Relaxed structures: La2PbTiO6

In La2PbTiO6, one Pb atom in 4 was replaced by Cu or Bi. All runs used one cell of 40 atoms, in which the atoms and the lattice relaxed.

La2PbTiO6 (R3), relaxed in r2SCAN:
{"group": "R3", "cell": {"a": 5.92, "c": 15.333}, "sites": [["La", "3a", 0, 0, 0.2748], ["La", "3a", 0, 0, 0.7693], ["O", "9b", 0.0303, 0.2996, 0.0433], ["O", "9b", 0.072, 0.673, 0.5607], ["Pb", "3a", 0, 0, 0.5031], ["Ti", "3a", 0, 0, 0.9869]]}

La2PbTiO6 (R3), relaxed in r2SCAN+rVV10:
{"group": "R3", "cell": {"a": 5.931, "c": 14.871}, "sites": [["La", "3a", 0, 0, 0.2688], ["La", "3a", 0, 0, 0.7656], ["O", "9b", 0.0295, 0.4019, 0.7133], ["O", "9b", 0.0752, 0.6731, 0.5609], ["Pb", "3a", 0, 0, 0.5015], ["Ti", "3a", 0, 0, 0.9876]]}

La2PbTiO6 (R3), relaxed in r2SCAN0:
{"group": "R3", "cell": {"a": 5.876, "c": 15.45}, "sites": [["La", "3a", 0, 0, 0.2772], ["La", "3a", 0, 0, 0.77], ["O", "9b", 0.0258, 0.2965, 0.0417], ["O", "9b", 0.0719, 0.676, 0.5612], ["Pb", "3a", 0, 0, 0.5043], ["Ti", "3a", 0, 0, 0.9859]]}

Cu substituting for Pb in La2PbTiO6 (R3), 1 in 4, spin-polarized, relaxed in r2SCAN:
{"group": "R3", "cell": {"a": 11.731, "c": 15.171}, "sites": [["Cu", "3a", 0, 0, 0.5468], ["La", "3a", 0, 0, 0.2746], ["La", "3a", 0, 0, 0.7645], ["La", "9b", 0.0033, 0.5018, 0.2692], ["La", "9b", 0.1728, 0.349, 0.1016], ["O", "9b", 0.0006, 0.1333, 0.8892], ["O", "9b", 0.0037, 0.6299, 0.8945], ["O", "9b", 0.0344, 0.2123, 0.2284], ["O", "9b", 0.0361, 0.3577, 0.3773], ["O", "9b", 0.0403, 0.8599, 0.3778], ["O", "9b", 0.1428, 0.6801, 0.3803], ["O", "9b", 0.1487, 0.1417, 0.04], ["O", "9b", 0.1758, 0.0336, 0.5595], ["Pb", "9b", 0.0001, 0.5011, 0.499], ["Ti", "3a", 0, 0, 0.9852], ["Ti", "9b", 0.0012, 0.5023, 0.9877]]}

Cu substituting for Pb in La2PbTiO6 (R3), 1 in 4, spin-polarized, relaxed in PBEsol:
{"group": "R3", "cell": {"a": 11.663, "c": 15.008}, "sites": [["Cu", "3a", 0, 0, 0.5485], ["La", "3a", 0, 0, 0.276], ["La", "3a", 0, 0, 0.7642], ["La", "9b", 0.0038, 0.5016, 0.2688], ["La", "9b", 0.1729, 0.3487, 0.1013], ["O", "9b", 0.0001, 0.1326, 0.8892], ["O", "9b", 0.0028, 0.6299, 0.8936], ["O", "9b", 0.0353, 0.3579, 0.3777], ["O", "9b", 0.0355, 0.2113, 0.2276], ["O", "9b", 0.0397, 0.8595, 0.3779], ["O", "9b", 0.1418, 0.6783, 0.3808], ["O", "9b", 0.1509, 0.1418, 0.0407], ["O", "9b", 0.1781, 0.0349, 0.56], ["Pb", "9b", 0.1658, 0.8317, 0.8317], ["Ti", "3a", 0, 0, 0.9854], ["Ti", "9b", 0.0004, 0.5018, 0.9874]]}

Cu substituting for Pb in La2PbTiO6 (R3), 1 in 4, spin-polarized, relaxed in r2SCAN+rVV10:
{"group": "R3", "cell": {"a": 11.763, "c": 14.481}, "sites": [["Cu", "3a", 0, 0, 0.536], ["La", "3a", 0, 0, 0.2763], ["La", "3a", 0, 0, 0.7564], ["La", "9b", 0.0068, 0.5034, 0.2569], ["La", "9b", 0.1713, 0.8276, 0.0959], ["O", "9b", 0.0079, 0.633, 0.896], ["O", "9b", 0.0367, 0.3611, 0.3798], ["O", "9b", 0.0381, 0.2109, 0.2291], ["O", "9b", 0.0458, 0.8635, 0.3882], ["O", "9b", 0.1316, 0.0004, 0.8878], ["O", "9b", 0.137, 0.6769, 0.3855], ["O", "9b", 0.1528, 0.1379, 0.0431], ["O", "9b", 0.1787, 0.0403, 0.5611], ["Pb", "9b", 0.1666, 0.334, 0.8307], ["Ti", "3a", 0, 0, 0.9843], ["Ti", "9b", 0.0003, 0.5018, 0.9895]]}

Bi substituting for Pb in La2PbTiO6 (R3), 1 in 4, spin-polarized, relaxed in r2SCAN:
{"group": "R3", "cell": {"a": 11.874, "c": 15.266}, "sites": [["Bi", "3a", 0, 0, 0.5286], ["La", "3a", 0, 0, 0.2896], ["La", "3a", 0, 0, 0.7674], ["La", "9b", 0.0039, 0.4997, 0.7678], ["La", "9b", 0.1682, 0.3375, 0.6062], ["O", "9b", 0.0019, 0.6331, 0.8925], ["O", "9b", 0.0086, 0.1365, 0.8945], ["O", "9b", 0.0315, 0.8406, 0.3794], ["O", "9b", 0.0341, 0.3507, 0.3744], ["O", "9b", 0.0342, 0.1989, 0.23], ["O", "9b", 0.1516, 0.1318, 0.0429], ["O", "9b", 0.1525, 0.6814, 0.3732], ["O", "9b", 0.1648, 0.4637, 0.2202], ["Pb", "9b", 0.1684, 0.8302, 0.8364], ["Ti", "3a", 0, 0, 0.9862], ["Ti", "9b", 0.0009, 0.5026, 0.9866]]}

Bi substituting for Pb in La2PbTiO6 (R3), 1 in 4, spin-polarized, relaxed in PBEsol:
{"group": "R3", "cell": {"a": 11.813, "c": 15.059}, "sites": [["Bi", "3a", 0, 0, 0.5248], ["La", "3a", 0, 0, 0.289], ["La", "3a", 0, 0, 0.7668], ["La", "9b", 0.0042, 0.5, 0.7675], ["La", "9b", 0.168, 0.3366, 0.6058], ["O", "9b", 0.0005, 0.6315, 0.8923], ["O", "9b", 0.0061, 0.1347, 0.8939], ["O", "9b", 0.0313, 0.8418, 0.3805], ["O", "9b", 0.0337, 0.3521, 0.3754], ["O", "9b", 0.0354, 0.1992, 0.2297], ["O", "9b", 0.1509, 0.6798, 0.3746], ["O", "9b", 0.1529, 0.1325, 0.0435], ["O", "9b", 0.1647, 0.4636, 0.2203], ["Pb", "9b", 0.1681, 0.8308, 0.8357], ["Ti", "3a", 0, 0, 0.986], ["Ti", "9b", 0.0009, 0.5027, 0.9869]]}

Bi substituting for Pb in La2PbTiO6 (R3), 1 in 4, spin-polarized, relaxed in r2SCAN+rVV10:
{"group": "R3", "cell": {"a": 11.896, "c": 14.778}, "sites": [["Bi", "3a", 0, 0, 0.5226], ["La", "3a", 0, 0, 0.2855], ["La", "3a", 0, 0, 0.7643], ["La", "9b", 0.0054, 0.5003, 0.7638], ["La", "9b", 0.1675, 0.3364, 0.5988], ["O", "9b", 0.0027, 0.6324, 0.893], ["O", "9b", 0.0085, 0.1351, 0.8951], ["O", "9b", 0.0343, 0.8437, 0.3847], ["O", "9b", 0.0364, 0.2007, 0.2305], ["O", "9b", 0.0373, 0.356, 0.3775], ["O", "9b", 0.1472, 0.6781, 0.3772], ["O", "9b", 0.1542, 0.1296, 0.0461], ["O", "9b", 0.1675, 0.464, 0.2196], ["Pb", "9b", 0.168, 0.8304, 0.8342], ["Ti", "3a", 0, 0, 0.9872], ["Ti", "9b", 0.0006, 0.5033, 0.9879]]}

Bi substituting for Pb in La2PbTiO6 (R3), 1 in 4, spin-polarized, relaxed in r2SCAN0:
{"group": "R3", "cell": {"a": 11.791, "c": 15.394}, "sites": [["Bi", "3a", 0, 0, 0.5322], ["La", "3a", 0, 0, 0.2905], ["La", "3a", 0, 0, 0.7685], ["La", "9b", 0.0025, 0.4994, 0.7685], ["La", "9b", 0.1688, 0.8309, 0.6089], ["O", "9b", 0.0039, 0.6343, 0.893], ["O", "9b", 0.0095, 0.1376, 0.8951], ["O", "9b", 0.0315, 0.1982, 0.23], ["O", "9b", 0.0319, 0.8402, 0.3777], ["O", "9b", 0.0325, 0.3482, 0.3729], ["O", "9b", 0.1498, 0.1329, 0.0416], ["O", "9b", 0.1559, 0.6842, 0.371], ["O", "9b", 0.164, 0.4633, 0.2209], ["Pb", "9b", 0.1689, 0.8306, 0.8375], ["Ti", "3a", 0, 0, 0.9856], ["Ti", "9b", 0.001, 0.5015, 0.9854]]}

Bi substituting for Pb in La2PbTiO6 (R3), 1 in 4, spin-polarized, relaxed in HSE06:
{"group": "R3", "cell": {"a": 11.793, "c": 15.652}, "sites": [["Bi", "3a", 0, 0, 0.5348], ["La", "3a", 0, 0, 0.2913], ["La", "3a", 0, 0, 0.7703], ["La", "9b", 0.0009, 0.4988, 0.771], ["La", "9b", 0.1685, 0.8306, 0.6131], ["O", "9b", 0.0012, 0.6335, 0.8926], ["O", "9b", 0.0063, 0.1369, 0.8939], ["O", "9b", 0.0296, 0.8381, 0.3747], ["O", "9b", 0.0298, 0.3445, 0.3717], ["O", "9b", 0.0316, 0.1971, 0.2291], ["O", "9b", 0.1478, 0.1359, 0.0396], ["O", "9b", 0.1591, 0.686, 0.3698], ["O", "9b", 0.1616, 0.4634, 0.2212], ["Pb", "9b", 0.1686, 0.831, 0.8395], ["Ti", "3a", 0, 0, 0.9849], ["Ti", "9b", 0.0013, 0.5012, 0.9849]]}
